Crystal record: Ge2HfSiO6 (P4/mmm)

Ge2HfSiO6 was derived from Ge2HfTiO6 (P4/mmm; itself made from PbHfO3 by substitution) by replacing Ti by Si.

We optimised the atoms and lattice with plane-wave PBE in VASP, keeping the symmetry. For comparison we relaxed it with the machine-learned potential MACE-MPA-0.

Computing times, on virtual CPUs of a shared server
Method | k-points | One run
PBE (VASP) | 6×6×3 | 69 s on 1 CPU
MACE-MPA-0 | n/a | under 1 s on 1 CPU
One run is the wall time to compute the 10-atom cell from scratch, at fixed geometry with those k-points, plus any analysis of its bands, orbitals and charges, which differs between methods.

A machine-learned potential finds that this structure, once disturbed, distorts and gains at least 267 meV per atom.

The crystal is tetragonal (P4/mmm). Its primitive cell in POSCAR format:
Ge2HfSiO6
1.0
3.9718 0 0
0 3.9718 0
0 0 7.48
O Si Ge Hf
6 1 2 1
Direct
0.5 0.5 0.7218
0 0.5 0
0.5 0 0
0.5 0.5 0.2782
0 0.5 0.5
0.5 0 0.5
0.5 0.5 0.5
0 0 0.7209
0 0 0.2791
0.5 0.5 0

Hf has 6 O at 1.99 to 2.08 Å; Si has 6 O at 1.66 to 1.99 Å.

At 0 K, MACE-MPA-0 finds it unstable, with imaginary vibration at the zone centre (down to 349i cm⁻¹).

Property | Method and value
Band gap (eV) | PBE gives 1.12
Formation energy (eV/atom) | PBE gives −1.902, MACE-MPA-0 gives −2.019
Volume per atom (Å³) | PBE gives 11.80, MACE-MPA-0 gives 11.97
Harmonic-mean electron mass (m_e) | PBE gives 0.229

In PBE the gap is indirect; the valence edge is mainly O p; the conduction edge is mainly Ge p.